Monoclinic InAl4PAs4 from first principles

The starting structure is that of AlAs (F-43m), with 1/5 of the As replaced by P and 1/5 of the Al replaced by In in one ordered arrangement.

HSE06: hybrid DFT (our DFT code), gave the structure
r2SCAN: meta-GGA DFT (our DFT code), relaxed for itself
PET-OMAD-S+D3(BJ): machine-learned potential, relaxed for itself

Computing times, on virtual CPUs of a shared AMD EPYC server
Method | k-points | One run
HSE06 (our DFT code) | 7×7×7 | 1.7 min on 12 CPUs
HSE06 (VASP) | 4×4×4 | not given
r2SCAN (our DFT code) | 7×7×7 | 1.8 min on 2 CPUs
rMS-RPBEl (VASP) | 7×7×7 | not given
LAK (VASP) | 7×7×7 | not given
PET-OMAD-S+D3(BJ) | n/a | under 1 s on 1 CPU
One run is the wall time to compute the 10-atom cell from scratch, at fixed geometry with those k-points, plus any analysis of its bands, orbitals and charges, which differs between methods. Semilocal runs correct the energies, forces and stresses of HSE06 (VASP) for a coarse k-mesh, and a single run's time leaves them out.

The formation energy's elemental references include orthorhombic P.

The crystal is monoclinic (Cm). Its primitive cell in fractional coordinates:
a, b, c = 4.041, 7.004, 9.049 Å; α, β, γ = 75.14°, 102.9°, 106.77°
Al 0.004 0.0041 0.004
Al 0.6025 0.8057 0.3993
Al 0.8045 0.4012 0.2078
Al 0.3912 0.1868 0.5956
P 0.1959 0.8584 0.5334
As 0.604 0.0567 0.1513
As 0.8097 0.6544 0.9649
As 0.4043 0.4525 0.356
As 0.9866 0.2276 0.7456
In 0.1973 0.6025 0.7921

Property | Method and value
Band gap (eV) | HSE06 gives 1.98, r2SCAN gives 1.69
Formation energy (eV/atom) | HSE06 gives −0.580, r2SCAN gives −0.593, PET-OMAD-S+D3(BJ) gives −0.330
Volume per atom (Å³) | HSE06 gives 23.40, r2SCAN gives 23.37, PET-OMAD-S+D3(BJ) gives 22.65
Bulk modulus (GPa) | PET-OMAD-S+D3(BJ) gives 72

In HSE06 the gap is indirect; the valence edge is mainly As p.

At 0 K, PBEsol in our DFT code finds no imaginary vibration at the zone centre.